Fe2CoCu (Pmmm)

The starting structure is that of NiFe (P4/mmm), with Ni replaced by equal parts of Co and Cu in one ordered arrangement.

How was it computed?
We optimised the atoms and lattice with plane-wave PBEsol in VASP, keeping the symmetry. For comparison we relaxed it with the machine-learned potential PET-OMat-S.

Computing times, on virtual CPUs of a shared server
Method | k-points | One run
PBEsol (VASP) | 14×10×7 | 2.8 min on 2 CPUs
PET-OMat-S | n/a | under 1 s on 1 CPU
One run is the wall time to compute the 4-atom cell from scratch, at fixed geometry with those k-points, plus any analysis of its bands, orbitals and charges, which differs between methods.

The density of states is a broadened average over interpolated bands, and can be 20% or more from the value at the Fermi level itself. The Fermi velocity is from interpolated bands, which at times puts it 10 to 20% too low. Bulk Fe2CoCu was computed with parallel spins. At its relaxed geometry under PBEsol, one antiparallel start ends about 115 meV per magnetic atom higher, and no other order was tried.

Where are the atoms?
data_Fe2CoCu
_symmetry_space_group_name_H-M 'Pmmm'
_symmetry_Int_Tables_number 47
_cell_length_a 2.484
_cell_length_b 3.559
_cell_length_c 4.958
_cell_angle_alpha 90
_cell_angle_beta 90
_cell_angle_gamma 90
loop_
_atom_site_label
_atom_site_fract_x
_atom_site_fract_y
_atom_site_fract_z
Fe1 0 0 0.2417
Co1 0.5 0.5 0
Cu1 0.5 0.5 0.5

What does the calculation predict?
Property | PBEsol | PET-OMat-S
Formation energy (eV/atom) | 0.102 | 0.081
Spin moment per atom (μB) | 1.56 | n/a
Volume per atom (Å³) | 10.96 | 11.43
Bulk modulus (GPa) | n/a | 146
Density of states at E_F (states/eV per atom) | 0.91 | n/a
Mean Fermi velocity (10⁵ m/s) | 3.0 | n/a

It has no band gap in PBEsol, and the states at the Fermi level are mainly Fe d and Co d.

What is known of its stability?
At 0 K, PET-OMat-S finds no imaginary vibration in a supercell of 64 atoms. In PBEsol it is unstable against its elements.